Relaxed structures: ScInGa2N4

A uniaxial stress strained ScInGa2N4 along [100]. Positive strain is tensile. Indices refer to the conventional cell of the ordered crystal (Pm). The atoms and the rest of the lattice relaxed, so that the only stress is the imposed one.

ScInGa2N4 (Pm), relaxed in PBE:
{"group": "Pm", "cell": {"a": 5.373, "b": 3.37, "c": 5.934, "beta": 90.1}, "sites": [["Ga", "1a", 0.0035, 0, 0.3298], ["Ga", "1b", 0.5001, 0.5, 0.1702], ["In", "1a", 0.5008, 0, 0.6582], ["N", "1a", 0.0941, 0, 0.6512], ["N", "1a", 0.6317, 0, 0.3117], ["N", "1b", 0.1307, 0.5, 0.1823], ["N", "1b", 0.6157, 0.5, 0.8572], ["Sc", "1b", 0.0033, 0.5, 0.8396]]}

ScInGa2N4 (Pm), +1.5% uniaxial strain along [100], relaxed in PBE:
{"group": "Pm", "cell": {"a": 5.454, "b": 3.361, "c": 5.906, "beta": 90.05}, "sites": [["Ga", "1a", 0.0029, 0, 0.3299], ["Ga", "1b", 0.4997, 0.5, 0.17], ["In", "1a", 0.4975, 0, 0.6585], ["N", "1a", 0.096, 0, 0.6518], ["N", "1a", 0.6336, 0, 0.3119], ["N", "1b", 0.1329, 0.5, 0.1817], ["N", "1b", 0.6172, 0.5, 0.8566], ["Sc", "1b", 0.0001, 0.5, 0.8397]]}

ScInGa2N4 (Pm), +3% uniaxial strain along [100], relaxed in PBE:
{"group": "Pm", "cell": {"a": 5.534, "b": 3.352, "c": 5.881, "beta": 90.01}, "sites": [["Ga", "1a", 0.0026, 0, 0.33], ["Ga", "1b", 0.4996, 0.5, 0.1697], ["In", "1a", 0.4946, 0, 0.6589], ["N", "1a", 0.0978, 0, 0.6526], ["N", "1a", 0.6351, 0, 0.3122], ["N", "1b", 0.1348, 0.5, 0.181], ["N", "1b", 0.6184, 0.5, 0.8559], ["Sc", "1b", 0.9971, 0.5, 0.8398]]}

ScInGa2N4 (Pm), +4.5% uniaxial strain along [100], relaxed in PBE:
{"group": "Pm", "cell": {"a": 5.615, "b": 3.344, "c": 5.856, "beta": 90.04}, "sites": [["Ga", "1a", 0.0026, 0, 0.6699], ["Ga", "1b", 0.4997, 0.5, 0.8305], ["In", "1a", 0.4919, 0, 0.3407], ["N", "1a", 0.0993, 0, 0.3466], ["N", "1a", 0.6364, 0, 0.6875], ["N", "1b", 0.1364, 0.5, 0.8198], ["N", "1b", 0.6194, 0.5, 0.1448], ["Sc", "1b", 0.9944, 0.5, 0.1601]]}

ScInGa2N4 (Pm), +4.5% uniaxial strain along [100], other dimensions held, relaxed in PBE:
{"group": "Pm", "cell": {"a": 5.615, "b": 3.37, "c": 5.934, "beta": 90.1}, "sites": [["Ga", "1a", 0.003, 0, 0.3305], ["Ga", "1b", 0.4999, 0.5, 0.1692], ["In", "1a", 0.4937, 0, 0.6593], ["N", "1a", 0.0984, 0, 0.6529], ["N", "1a", 0.6351, 0, 0.3132], ["N", "1b", 0.1349, 0.5, 0.1796], ["N", "1b", 0.6192, 0.5, 0.8561], ["Sc", "1b", 0.9959, 0.5, 0.8391]]}
